Relaxed structures: MgAl2O4

In MgAl2O4, a fraction x of the Mg atoms was replaced by Zn. Every composition used one cell of 14 atoms with 2 of these sites, and the atoms and the lattice relaxed.

MgAl2O4 (Cmcm), relaxed in PBEsol (VASP):
{"group": "Cmcm", "cell": {"a": 2.782, "b": 9.192, "c": 9.382}, "sites": [["Al", "8f", 0, 0.3657, 0.5731], ["Mg", "4c", 0, 0.1114, 0.75], ["O", "4a", 0, 0, 0], ["O", "4c", 0, 0.452, 0.75], ["O", "8f", 0, 0.2704, 0.1104]]}
